Relaxed structures: Mg2Cd4S3Se3

Hydrostatic pressure was applied to Mg2Cd4S3Se3. The atoms and the lattice relaxed at each pressure.

Mg2Cd4S3Se3 (P3m1), at 2 GPa, relaxed in r2SCAN (VASP):
{"group": "P3m1", "cell": {"a": 4.159, "c": 20.328}, "sites": [["Cd", "1a", 0, 0, 0.1597], ["Cd", "1b", "1/3", "2/3", 0.5012], ["Cd", "1c", "2/3", "1/3", 0.3376], ["Cd", "1c", "2/3", "1/3", 0.6652], ["Mg", "1a", 0, 0, 0.8349], ["Mg", "1b", "1/3", "2/3", 0.0011], ["S", "1b", "1/3", "2/3", 0.1199], ["S", "1b", "1/3", "2/3", 0.6254], ["S", "1c", "2/3", "1/3", 0.4615], ["Se", "1a", 0, 0, 0.2888], ["Se", "1a", 0, 0, 0.9599], ["Se", "1c", "2/3", "1/3", 0.7947]]}

Mg2Cd4S3Se3 (P3m1), at 2 GPa, relaxed in PBEsol (GPAW):
{"group": "P3m1", "cell": {"a": 4.127, "c": 20.172}, "sites": [["Cd", "1a", 0, 0, 0.1611], ["Cd", "1b", "1/3", "2/3", 0.5005], ["Cd", "1c", "2/3", "1/3", 0.3382], ["Cd", "1c", "2/3", "1/3", 0.6633], ["Mg", "1a", 0, 0, 0.834], ["Mg", "1b", "1/3", "2/3", 0.0025], ["S", "1b", "1/3", "2/3", 0.1223], ["S", "1b", "1/3", "2/3", 0.6244], ["S", "1c", "2/3", "1/3", 0.4616], ["Se", "1a", 0, 0, 0.2899], ["Se", "1a", 0, 0, 0.9599], ["Se", "1c", "2/3", "1/3", 0.7923]]}

Mg2Cd4S3Se3 (P3m1), at 4 GPa, relaxed in r2SCAN (VASP):
{"group": "P3m1", "cell": {"a": 4.118, "c": 20.137}, "sites": [["Cd", "1a", 0, 0, 0.1595], ["Cd", "1b", "1/3", "2/3", 0.5013], ["Cd", "1c", "2/3", "1/3", 0.3378], ["Cd", "1c", "2/3", "1/3", 0.6655], ["Mg", "1a", 0, 0, 0.8349], ["Mg", "1b", "1/3", "2/3", 0.0008], ["S", "1b", "1/3", "2/3", 0.1196], ["S", "1b", "1/3", "2/3", 0.6256], ["S", "1c", "2/3", "1/3", 0.4616], ["Se", "1a", 0, 0, 0.2885], ["Se", "1a", 0, 0, 0.9598], ["Se", "1c", "2/3", "1/3", 0.795]]}

Mg2Cd4S3Se3 (P3m1), at 4 GPa, relaxed in PBEsol (GPAW):
{"group": "P3m1", "cell": {"a": 4.086, "c": 19.977}, "sites": [["Cd", "1a", 0, 0, 0.1607], ["Cd", "1b", "1/3", "2/3", 0.5006], ["Cd", "1c", "2/3", "1/3", 0.3383], ["Cd", "1c", "2/3", "1/3", 0.6636], ["Mg", "1a", 0, 0, 0.8341], ["Mg", "1b", "1/3", "2/3", 0.0022], ["S", "1b", "1/3", "2/3", 0.122], ["S", "1b", "1/3", "2/3", 0.6246], ["S", "1c", "2/3", "1/3", 0.4618], ["Se", "1a", 0, 0, 0.2896], ["Se", "1a", 0, 0, 0.9598], ["Se", "1c", "2/3", "1/3", 0.7927]]}

Mg2Cd4S3Se3 (P3m1), at 6 GPa, relaxed in r2SCAN (VASP):
{"group": "P3m1", "cell": {"a": 4.081, "c": 19.969}, "sites": [["Cd", "1a", 0, 0, 0.1592], ["Cd", "1b", "1/3", "2/3", 0.5015], ["Cd", "1c", "2/3", "1/3", 0.3379], ["Cd", "1c", "2/3", "1/3", 0.6658], ["Mg", "1a", 0, 0, 0.835], ["Mg", "1b", "1/3", "2/3", 0.0005], ["S", "1b", "1/3", "2/3", 0.1193], ["S", "1b", "1/3", "2/3", 0.6258], ["S", "1c", "2/3", "1/3", 0.4617], ["Se", "1a", 0, 0, 0.2882], ["Se", "1a", 0, 0, 0.9597], ["Se", "1c", "2/3", "1/3", 0.7952]]}

Mg2Cd4S3Se3 (P3m1), at 6 GPa, relaxed in PBEsol (GPAW):
{"group": "P3m1", "cell": {"a": 4.051, "c": 19.807}, "sites": [["Cd", "1a", 0, 0, 0.1604], ["Cd", "1b", "1/3", "2/3", 0.5007], ["Cd", "1c", "2/3", "1/3", 0.3385], ["Cd", "1c", "2/3", "1/3", 0.6639], ["Mg", "1a", 0, 0, 0.8342], ["Mg", "1b", "1/3", "2/3", 0.0019], ["S", "1b", "1/3", "2/3", 0.1217], ["S", "1b", "1/3", "2/3", 0.6249], ["S", "1c", "2/3", "1/3", 0.4619], ["Se", "1a", 0, 0, 0.2892], ["Se", "1a", 0, 0, 0.9597], ["Se", "1c", "2/3", "1/3", 0.793]]}

Mg2Cd4S3Se3 (P3m1), at 8 GPa, relaxed in r2SCAN (VASP):
{"group": "P3m1", "cell": {"a": 4.048, "c": 19.82}, "sites": [["Cd", "1a", 0, 0, 0.159], ["Cd", "1b", "1/3", "2/3", 0.5016], ["Cd", "1c", "2/3", "1/3", 0.3381], ["Cd", "1c", "2/3", "1/3", 0.6661], ["Mg", "1a", 0, 0, 0.835], ["Mg", "1b", "1/3", "2/3", 0.0002], ["S", "1b", "1/3", "2/3", 0.119], ["S", "1b", "1/3", "2/3", 0.626], ["S", "1c", "2/3", "1/3", 0.4618], ["Se", "1a", 0, 0, 0.288], ["Se", "1a", 0, 0, 0.9596], ["Se", "1c", "2/3", "1/3", 0.7955]]}

Mg2Cd4S3Se3 (P3m1), at 8 GPa, relaxed in PBEsol (GPAW):
{"group": "P3m1", "cell": {"a": 4.019, "c": 19.654}, "sites": [["Cd", "1a", 0, 0, 0.1601], ["Cd", "1b", "1/3", "2/3", 0.5009], ["Cd", "1c", "2/3", "1/3", 0.3386], ["Cd", "1c", "2/3", "1/3", 0.6642], ["Mg", "1a", 0, 0, 0.8343], ["Mg", "1b", "1/3", "2/3", 0.0016], ["S", "1b", "1/3", "2/3", 0.1213], ["S", "1b", "1/3", "2/3", 0.6251], ["S", "1c", "2/3", "1/3", 0.462], ["Se", "1a", 0, 0, 0.2889], ["Se", "1a", 0, 0, 0.9597], ["Se", "1c", "2/3", "1/3", 0.7933]]}
